Relaxed structures: GeBi2Te4

Biaxial strain was applied to GeBi2Te4 in the (0001) plane. Positive strain is tensile. Indices refer to the conventional cell of the ordered crystal (R3m). The atoms and the rest of the lattice relaxed, so that the only stress is the imposed one.

GeBi2Te4 (R3m), -3% biaxial strain in the (0001) plane, relaxed in rVV10:
{"group": "R3m", "cell": {"a": 4.29, "c": 43.762}, "sites": [["Bi", "3a", 0, 0, 0.4287], ["Bi", "3a", 0, 0, 0.9967], ["Ge", "3a", 0, 0, 0.5691], ["Te", "3a", 0, 0, 0.1369], ["Te", "3a", 0, 0, 0.2875], ["Te", "3a", 0, 0, 0.7116], ["Te", "3a", 0, 0, 0.8695]]}

GeBi2Te4 (R3m), -1.5% biaxial strain in the (0001) plane, relaxed in rVV10:
{"group": "R3m", "cell": {"a": 4.357, "c": 43.018}, "sites": [["Bi", "3a", 0, 0, 0.0033], ["Bi", "3a", 0, 0, 0.571], ["Ge", "3a", 0, 0, 0.4312], ["Te", "3a", 0, 0, 0.1308], ["Te", "3a", 0, 0, 0.2884], ["Te", "3a", 0, 0, 0.7125], ["Te", "3a", 0, 0, 0.8628]]}

GeBi2Te4 (R3m), +1.5% biaxial strain in the (0001) plane, relaxed in rVV10:
{"group": "R3m", "cell": {"a": 4.489, "c": 41.62}, "sites": [["Bi", "3a", 0, 0, 0.0033], ["Bi", "3a", 0, 0, 0.5704], ["Ge", "3a", 0, 0, 0.4318], ["Te", "3a", 0, 0, 0.1313], ["Te", "3a", 0, 0, 0.2883], ["Te", "3a", 0, 0, 0.7125], ["Te", "3a", 0, 0, 0.8624]]}

GeBi2Te4 (R3m), +3% biaxial strain in the (0001) plane, relaxed in rVV10:
{"group": "R3m", "cell": {"a": 4.556, "c": 40.958}, "sites": [["Bi", "3a", 0, 0, 0.4299], ["Bi", "3a", 0, 0, 0.9967], ["Ge", "3a", 0, 0, 0.5679], ["Te", "3a", 0, 0, 0.1377], ["Te", "3a", 0, 0, 0.2875], ["Te", "3a", 0, 0, 0.7116], ["Te", "3a", 0, 0, 0.8686]]}

GeBi2Te4 (R3m), +3% biaxial strain in the (0001) plane, other dimensions held, relaxed in rVV10:
{"group": "R3m", "cell": {"a": 4.556, "c": 42.292}, "sites": [["Bi", "3a", 0, 0, 0.4288], ["Bi", "3a", 0, 0, 0.9972], ["Ge", "3a", 0, 0, 0.568], ["Te", "3a", 0, 0, 0.1358], ["Te", "3a", 0, 0, 0.2892], ["Te", "3a", 0, 0, 0.7116], ["Te", "3a", 0, 0, 0.8695]]}
